Relaxed structures: Ru2ZnAl3

Films of Ru2ZnAl3 with (101) faces were cut to different thicknesses. Each has the bulk's composition, and bare surfaces. Indices refer to the conventional cell of the ordered crystal (P4/mmm). On the cubic axes of the simpler crystal in which Zn and Ru aren't told apart, (101) is of the type {310}. The in-plane lattice was held at the bulk's, and all atoms relaxed.

Ru2ZnAl3 (P4/mmm), relaxed in PBEsol:
{"group": "P4/mmm", "cell": {"a": 3.103, "c": 8.457}, "sites": [["Al", "1d", 0.5, 0.5, 0.5], ["Al", "2h", 0.5, 0.5, 0.1782], ["Ru", "2g", 0, 0, 0.324], ["Zn", "1a", 0, 0, 0]]}

The (101) surface of Ru2ZnAl3 (P4/mmm), 5.8 Å film, relaxed in r2SCAN:
12
Lattice="9.0481 0 0 0 3.104 0 0 0 17.8008" pbc="T T F"
Al 0.749 1.552 6.515
Ru 5.289 0 6.79
Zn 7.773 0 7.026
Al 3.499 1.552 7.586
Ru 1.548 0 8.211
Al 6.077 1.552 8.526
Al 8.802 1.552 9.275
Ru 4.284 0 9.59
Al 2.333 1.552 10.215
Zn 7.107 0 10.775
Ru 0.543 0 11.011
Al 5.082 1.552 11.286

The (101) surface of Ru2ZnAl3 (P4/mmm), 5.8 Å film, relaxed in PBEsol:
12
Lattice="9.0083 0 0 0 3.103 0 0 0 17.8008" pbc="T T F"
Al 0.761 1.552 6.508
Ru 5.269 0 6.802
Zn 7.742 0 6.987
Al 3.479 1.552 7.579
Ru 1.541 0 8.217
Al 6.067 1.552 8.531
Al 8.748 1.552 9.27
Ru 4.266 0 9.584
Al 2.327 1.552 10.222
Zn 7.072 0 10.814
Ru 0.537 0 10.999
Al 5.045 1.552 11.293

The (101) surface of Ru2ZnAl3 (P4/mmm), 8.7 Å film, relaxed in r2SCAN:
18
Lattice="9.0481 0 0 0 3.104 0 0 0 20.7136" pbc="T T F"
Zn 7.544 0 6.401
Ru 5.082 0 6.635
Al 0.595 1.552 6.701
Al 3.432 1.552 7.666
Al 6.061 1.552 8.297
Ru 1.553 0 8.362
Al 8.781 1.552 9.308
Ru 4.374 0 9.539
Zn 6.904 0 10.357
Al 2.38 1.552 10.357
Ru 0.386 0 11.175
Al 5.027 1.552 11.406
Ru 3.206 0 12.352
Al 7.747 1.552 12.417
Al 1.327 1.552 13.048
Al 4.165 1.552 14.012
Ru 8.726 0 14.078
Zn 6.264 0 14.313

The (101) surface of Ru2ZnAl3 (P4/mmm), 8.7 Å film, relaxed in PBEsol:
18
Lattice="9.0083 0 0 0 3.103 0 0 0 20.7136" pbc="T T F"
Zn 7.522 0 6.415
Ru 5.072 0 6.651
Al 0.608 1.552 6.703
Al 3.416 1.552 7.657
Al 6.05 1.552 8.306
Ru 1.549 0 8.377
Al 8.736 1.552 9.308
Ru 4.356 0 9.538
Zn 6.874 0 10.357
Al 2.369 1.552 10.357
Ru 0.382 0 11.175
Al 5.011 1.552 11.406
Ru 3.189 0 12.337
Al 7.697 1.552 12.408
Al 1.323 1.552 13.057
Al 4.131 1.552 14.011
Ru 8.676 0 14.063
Zn 6.225 0 14.299

The (101) surface of Ru2ZnAl3 (P4/mmm), 11.7 Å film, relaxed in r2SCAN:
24
Lattice="9.0481 0 0 0 3.104 0 0 0 23.6264" pbc="T T F"
Zn 7.51 0 6.349
Ru 5.05 0 6.585
Al 0.563 1.552 6.75
Al 3.412 1.552 7.645
Al 6.049 1.552 8.234
Ru 1.555 0 8.39
Al 8.817 1.552 9.357
Ru 4.371 0 9.49
Zn 6.903 0 10.253
Al 2.401 1.552 10.407
Ru 0.424 0 11.242
Al 4.97 1.552 11.35
Al 7.766 1.552 12.276
Ru 3.263 0 12.385
Al 1.286 1.552 13.22
Zn 5.833 0 13.374
Ru 8.365 0 14.137
Al 3.918 1.552 14.269
Ru 2.132 0 15.236
Al 6.686 1.552 15.393
Al 0.275 1.552 15.981
Al 3.124 1.552 16.876
Ru 7.686 0 17.042
Zn 5.225 0 17.278

The (101) surface of Ru2ZnAl3 (P4/mmm), 11.7 Å film, relaxed in PBEsol:
24
Lattice="9.0083 0 0 0 3.103 0 0 0 23.6264" pbc="T T F"
Zn 7.497 0 6.359
Ru 5.047 0 6.605
Al 0.581 1.552 6.753
Al 3.401 1.552 7.639
Al 6.049 1.552 8.246
Ru 1.557 0 8.41
Al 8.772 1.552 9.353
Ru 4.357 0 9.491
Zn 6.874 0 10.263
Al 2.393 1.552 10.413
Ru 0.422 0 11.242
Al 4.953 1.552 11.348
Al 7.727 1.552 12.278
Ru 3.249 0 12.384
Al 1.278 1.552 13.214
Zn 5.806 0 13.364
Ru 8.323 0 14.135
Al 3.908 1.552 14.273
Ru 2.114 0 15.217
Al 6.631 1.552 15.381
Al 0.27 1.552 15.988
Al 3.09 1.552 16.873
Ru 7.633 0 17.022
Zn 5.183 0 17.268
